CaCdZnTe2Se (C2)

CaCdZnTe2Se was modelled from MgCdZnSe3 (Imm2; itself made from ZnSe by substitution) by replacing 66.7% of the Se by Te in an ordered pattern, then replacing Mg by Ca.

Method
We optimised the atoms and lattice with plane-wave r2SCAN in our DFT code, keeping the symmetry. We then ran the hybrid HSE06 (VASP) on the result. For comparison we relaxed it with PBEsol (our DFT code).

Computing times, on virtual CPUs of a shared AMD EPYC server
Method | k-points | One run
r2SCAN (our DFT code) | 4×4×4 | 2.8 min on 1 CPU
PBEsol (our DFT code) | 4×4×4 | 2.2 min on 1 CPU
r2SCAN+rVV10 (VASP) | 4×4×4 | not given
HSE06 (VASP) | 2×2×2 | not given
HISS (our DFT code) | 2×2×2 | 95 s on 1 CPU
One run is the wall time to compute the 12-atom cell from scratch, at fixed geometry with those k-points, plus any analysis of its bands, orbitals and charges, which differs between methods.

A machine-learned potential finds that this structure, once disturbed, distorts and gains at least 30 meV per atom. Spin-orbit coupling is left out of the properties listed below, though the crystal holds Te.

Structure
The crystal is monoclinic (C2). Its primitive cell in extended XYZ format, in Å:
12
Lattice="-4.4594 4.4789 0 -4.4748 -4.4942 0 2.2374 2.2471 9.9083" pbc="T T T"
Ca -4.429 4.336 6.433
Ca -4.498 0.136 6.433
Zn -2.316 2.158 3.194
Zn -6.61 2.314 3.194
Te -2.226 4.483 8.495
Te -2.234 -0.004 8.426
Te -4.471 -2.251 4.591
Te -6.701 -0.011 1.836
Se -4.463 2.236 4.521
Se -2.234 -0.004 1.893
Cd -0.114 0.032 0.262
Cd -4.353 -0.039 0.262

Properties
Property | r2SCAN | HSE06 | PBEsol
Band gap (eV) | 1.57 | 2.00 | 1.06
Formation energy (eV/atom) | −0.951 | n/a | −0.739
Volume per atom (Å³) | 33.10 | n/a | 32.18
Mean static permittivity | 9.4 | n/a | n/a
Harmonic-mean electron mass (m_e) | 0.172 | n/a | 0.139

In r2SCAN the gap is indirect; the valence edge is mainly Te p and Se p. AK13 in the program VASP disagrees on the harmonic-mean electron mass, giving 0.334 m_e.

Stability
At 0 K, r2SCAN finds no imaginary vibration at the zone centre, though PBEsol finds it unstable against strain.